Relaxed structures: Mg7ZnO8

One point defect at a time was put into Mg7ZnO8: O vacancy (site 1 of 4); O vacancy (site 3 of 4); Mg vacancy (site 4 of 4). The perfect cell has 32 atoms. Its lattice was held, and the atoms relaxed.

Mg7ZnO8 (P4/mmm), relaxed in r2SCAN (our DFT code):
{"group": "P4/mmm", "cell": {"a": 4.213, "c": 8.429}, "sites": [["Mg", "1a", 0, 0, 0], ["Mg", "1b", 0, 0, 0.5], ["Mg", "1d", 0.5, 0.5, 0.5], ["Mg", "4i", 0, 0.5, 0.2498], ["O", "2e", 0, 0.5, 0.5], ["O", "2f", 0, 0.5, 0], ["O", "2g", 0, 0, 0.2492], ["O", "2h", 0.5, 0.5, 0.2533], ["Zn", "1c", 0.5, 0.5, 0]]}

Mg7ZnO8 (P4/mmm), relaxed in PBEsol (our DFT code):
{"group": "P4/mmm", "cell": {"a": 4.221, "c": 8.444}, "sites": [["Mg", "1a", 0, 0, 0], ["Mg", "1b", 0, 0, 0.5], ["Mg", "1d", 0.5, 0.5, 0.5], ["Mg", "4i", 0, 0.5, 0.2496], ["O", "2e", 0, 0.5, 0.5], ["O", "2f", 0, 0.5, 0], ["O", "2g", 0, 0, 0.2492], ["O", "2h", 0.5, 0.5, 0.253], ["Zn", "1c", 0.5, 0.5, 0]]}

Mg7ZnO8 (P4/mmm), relaxed in OFR2 (VASP):
{"group": "P4/mmm", "cell": {"a": 4.203, "c": 8.41}, "sites": [["Mg", "1a", 0, 0, 0], ["Mg", "1b", 0, 0, 0.5], ["Mg", "1d", 0.5, 0.5, 0.5], ["Mg", "4i", 0, 0.5, 0.2499], ["O", "2e", 0, 0.5, 0.5], ["O", "2f", 0, 0.5, 0], ["O", "2g", 0, 0, 0.2492], ["O", "2h", 0.5, 0.5, 0.254], ["Zn", "1c", 0.5, 0.5, 0]]}

A neutral O vacancy (site 1 of 4) in Mg7ZnO8 (P4/mmm), 32-atom cell, relaxed in r2SCAN (our DFT code):
{"group": "I4mm", "cell": {"a": 5.958, "c": 16.859}, "sites": [["Mg", "2a", 0, 0, 0.253], ["Mg", "2a", 0, 0, 0.7501], ["Mg", "4b", 0, 0.5, 0.2493], ["Mg", "4b", 0, 0.5, 0.4986], ["Mg", "8c", 0.2433, 0.2433, 0.6237], ["Mg", "8c", 0.2459, 0.2459, 0.8757], ["O", "2a", 0, 0, 0.3724], ["O", "2a", 0, 0, 0.6273], ["O", "2a", 0, 0, 0.8694], ["O", "4b", 0, 0.5, 0.1239], ["O", "4b", 0, 0.5, 0.3741], ["O", "8c", 0.2478, 0.2478, 0.4993], ["O", "8c", 0.248, 0.248, 0.2476], ["Zn", "2a", 0, 0, 0.028], ["Zn", "2a", 0, 0, 0.4962]]}

A neutral O vacancy (site 1 of 4) in Mg7ZnO8 (P4/mmm), 32-atom cell, relaxed in PBEsol (our DFT code):
{"group": "I4mm", "cell": {"a": 5.969, "c": 16.888}, "sites": [["Mg", "2a", 0, 0, 0.2528], ["Mg", "2a", 0, 0, 0.7501], ["Mg", "4b", 0, 0.5, 0.2493], ["Mg", "4b", 0, 0.5, 0.4987], ["Mg", "8c", 0.2436, 0.2436, 0.6236], ["Mg", "8c", 0.2461, 0.2461, 0.8758], ["O", "2a", 0, 0, 0.3725], ["O", "2a", 0, 0, 0.6273], ["O", "2a", 0, 0, 0.8698], ["O", "4b", 0, 0.5, 0.1239], ["O", "4b", 0, 0.5, 0.3741], ["O", "8c", 0.2478, 0.2478, 0.4993], ["O", "8c", 0.248, 0.248, 0.2477], ["Zn", "2a", 0, 0, 0.0269], ["Zn", "2a", 0, 0, 0.4964]]}

A neutral O vacancy (site 1 of 4) in Mg7ZnO8 (P4/mmm), 32-atom cell, relaxed in OFR2 (VASP):
{"group": "I4mm", "cell": {"a": 5.944, "c": 16.821}, "sites": [["Mg", "2a", 0, 0, 0.2525], ["Mg", "2a", 0, 0, 0.75], ["Mg", "4b", 0, 0.5, 0.2494], ["Mg", "4b", 0, 0.5, 0.4986], ["Mg", "8c", 0.2435, 0.2435, 0.6238], ["Mg", "8c", 0.2459, 0.2459, 0.8756], ["O", "2a", 0, 0, 0.372], ["O", "2a", 0, 0, 0.6275], ["O", "2a", 0, 0, 0.8693], ["O", "4b", 0, 0.5, 0.1239], ["O", "4b", 0, 0.5, 0.3741], ["O", "8c", 0.248, 0.248, 0.2476], ["O", "8c", 0.2484, 0.2484, 0.4993], ["Zn", "2a", 0, 0, 0.0287], ["Zn", "2a", 0, 0, 0.4962]]}

A neutral O vacancy (site 3 of 4) in Mg7ZnO8 (P4/mmm), 32-atom cell, relaxed in r2SCAN (our DFT code):
{"group": "Fmmm", "cell": {"a": 8.426, "b": 8.426, "c": 16.859}, "sites": [["Mg", "8c", 0, 0.25, 0.25], ["Mg", "8d", 0.25, 0, 0.25], ["Mg", "8h", 0, 0.2371, 0.5], ["Mg", "8i", 0, 0, 0.1285], ["Mg", "8i", 0, 0, 0.3769], ["Mg", "16j", 0.25, 0.25, 0.1246], ["O", "4b", 0, 0, 0.5], ["O", "8e", 0.25, 0.25, 0], ["O", "8f", 0.25, 0.25, 0.25], ["O", "8i", 0, 0, 0.2509], ["O", "16m", 0, 0.2496, 0.1246], ["O", "16n", 0.2489, 0, 0.1273], ["Zn", "8g", 0.218, 0, 0]]}

A neutral O vacancy (site 3 of 4) in Mg7ZnO8 (P4/mmm), 32-atom cell, relaxed in PBEsol (our DFT code):
{"group": "Fmmm", "cell": {"a": 8.442, "b": 8.442, "c": 16.888}, "sites": [["Mg", "8c", 0, 0.25, 0.25], ["Mg", "8d", 0.25, 0, 0.25], ["Mg", "8h", 0, 0.2381, 0.5], ["Mg", "8i", 0, 0, 0.128], ["Mg", "8i", 0, 0, 0.3769], ["Mg", "16j", 0.25, 0.25, 0.1245], ["O", "4b", 0, 0, 0.5], ["O", "8e", 0.25, 0.25, 0], ["O", "8f", 0.25, 0.25, 0.25], ["O", "8i", 0, 0, 0.2509], ["O", "16m", 0, 0.2494, 0.1245], ["O", "16n", 0.2492, 0, 0.1272], ["Zn", "8g", 0.2204, 0, 0]]}

A neutral O vacancy (site 3 of 4) in Mg7ZnO8 (P4/mmm), 32-atom cell, relaxed in OFR2 (VASP):
{"group": "Fmmm", "cell": {"a": 8.406, "b": 8.406, "c": 16.821}, "sites": [["Mg", "8c", 0, 0.25, 0.25], ["Mg", "8d", 0.25, 0, 0.25], ["Mg", "8h", 0, 0.2374, 0.5], ["Mg", "8i", 0, 0, 0.1284], ["Mg", "8i", 0, 0, 0.377], ["Mg", "16j", 0.25, 0.25, 0.1246], ["O", "4b", 0, 0, 0.5], ["O", "8e", 0.25, 0.25, 0], ["O", "8f", 0.25, 0.25, 0.25], ["O", "8i", 0, 0, 0.2511], ["O", "16m", 0, 0.2495, 0.1246], ["O", "16n", 0.2489, 0, 0.1274], ["Zn", "8g", 0.2166, 0, 0]]}

A neutral Mg vacancy (site 4 of 4) in Mg7ZnO8 (P4/mmm), 32-atom cell, spin-polarized, relaxed in r2SCAN (our DFT code):
{"group": "I4/mmm", "cell": {"a": 5.958, "c": 16.859}, "sites": [["Mg", "2a", 0, 0, 0], ["Mg", "4c", 0, 0.5, 0], ["Mg", "4d", 0, 0.5, 0.25], ["Mg", "16m", 0.2451, 0.2451, 0.3789], ["O", "4e", 0, 0, 0.1291], ["O", "4e", 0, 0, 0.3638], ["O", "8f", 0.25, 0.25, 0.25], ["O", "8g", 0, 0.5, 0.1256], ["O", "8h", 0.2383, 0.2383, 0], ["Zn", "4e", 0, 0, 0.2472]]}

A neutral Mg vacancy (site 4 of 4) in Mg7ZnO8 (P4/mmm), 32-atom cell, spin-polarized, relaxed in PBEsol (our DFT code):
{"group": "I4/mmm", "cell": {"a": 5.969, "c": 16.888}, "sites": [["Mg", "2a", 0, 0, 0], ["Mg", "4c", 0, 0.5, 0], ["Mg", "4d", 0, 0.5, 0.25], ["Mg", "16m", 0.245, 0.245, 0.3784], ["O", "4e", 0, 0, 0.1292], ["O", "4e", 0, 0, 0.3638], ["O", "8f", 0.25, 0.25, 0.25], ["O", "8g", 0, 0.5, 0.1254], ["O", "8h", 0.2384, 0.2384, 0], ["Zn", "4e", 0, 0, 0.2474]]}

A neutral Mg vacancy (site 4 of 4) in Mg7ZnO8 (P4/mmm), 32-atom cell, spin-polarized, relaxed in OFR2 (VASP):
{"group": "I4/mmm", "cell": {"a": 5.944, "c": 16.821}, "sites": [["Mg", "2a", 0, 0, 0], ["Mg", "4c", 0, 0.5, 0], ["Mg", "4d", 0, 0.5, 0.25], ["Mg", "16m", 0.2451, 0.2451, 0.3789], ["O", "4e", 0, 0, 0.1284], ["O", "4e", 0, 0, 0.3646], ["O", "8f", 0.25, 0.25, 0.25], ["O", "8g", 0, 0.5, 0.1256], ["O", "8h", 0.2389, 0.2389, 0], ["Zn", "4e", 0, 0, 0.2472]]}
